Relaxed structures: Sr2HfTiO6

A uniaxial stress strained Sr2HfTiO6 along [100]. Positive strain is tensile. Indices refer to the conventional cell of the ordered crystal (P4/mmm). On the cubic axes of the simpler crystal in which Ti and Hf aren't told apart, [100] is of the type <110>. The atoms and the rest of the lattice relaxed, so that the only stress is the imposed one.

Sr2HfTiO6 (P4/mmm), -2% uniaxial strain along [100], relaxed in PBEsol (VASP):
{"group": "Pmmm", "cell": {"a": 4.032, "b": 5.527, "c": 5.682}, "sites": [["Hf", "1g", 0, 0.5, 0.5], ["O", "1b", 0.5, 0, 0], ["O", "1h", 0.5, 0.5, 0.5], ["O", "4u", 0, 0.2436, 0.2429], ["Sr", "1d", 0.5, 0, 0.5], ["Sr", "1f", 0.5, 0.5, 0], ["Ti", "1a", 0, 0, 0]]}

Sr2HfTiO6 (P4/mmm), -1% uniaxial strain along [100], relaxed in PBEsol (VASP):
{"group": "Pmmm", "cell": {"a": 4.025, "b": 5.584, "c": 5.661}, "sites": [["Hf", "1g", 0, 0.5, 0.5], ["O", "1b", 0.5, 0, 0], ["O", "1h", 0.5, 0.5, 0.5], ["O", "4u", 0, 0.2435, 0.2431], ["Sr", "1d", 0.5, 0, 0.5], ["Sr", "1f", 0.5, 0.5, 0], ["Ti", "1a", 0, 0, 0]]}

Sr2HfTiO6 (P4/mmm), +1% uniaxial strain along [100], relaxed in PBEsol (VASP):
{"group": "Pmmm", "cell": {"a": 4.012, "b": 5.62, "c": 5.696}, "sites": [["Hf", "1g", 0, 0.5, 0.5], ["O", "1b", 0.5, 0, 0], ["O", "1h", 0.5, 0.5, 0.5], ["O", "4u", 0, 0.2436, 0.2433], ["Sr", "1d", 0.5, 0, 0.5], ["Sr", "1f", 0.5, 0.5, 0], ["Ti", "1a", 0, 0, 0]]}

Sr2HfTiO6 (P4/mmm), +2% uniaxial strain along [100], relaxed in PBEsol (VASP):
{"group": "Pmmm", "cell": {"a": 4.006, "b": 5.602, "c": 5.753}, "sites": [["Hf", "1g", 0, 0.5, 0.5], ["O", "1b", 0.5, 0, 0], ["O", "1h", 0.5, 0.5, 0.5], ["O", "4u", 0, 0.2438, 0.2432], ["Sr", "1d", 0.5, 0, 0.5], ["Sr", "1f", 0.5, 0.5, 0], ["Ti", "1a", 0, 0, 0]]}

Sr2HfTiO6 (P4/mmm), +2% uniaxial strain along [100], other dimensions held, relaxed in PBEsol (VASP):
{"group": "Pmmm", "cell": {"a": 4.019, "b": 5.64, "c": 5.753}, "sites": [["Hf", "1g", 0, 0.5, 0.5], ["O", "1b", 0.5, 0, 0], ["O", "1h", 0.5, 0.5, 0.5], ["O", "4u", 0, 0.2437, 0.2433], ["Sr", "1d", 0.5, 0, 0.5], ["Sr", "1f", 0.5, 0.5, 0], ["Ti", "1a", 0, 0, 0]]}
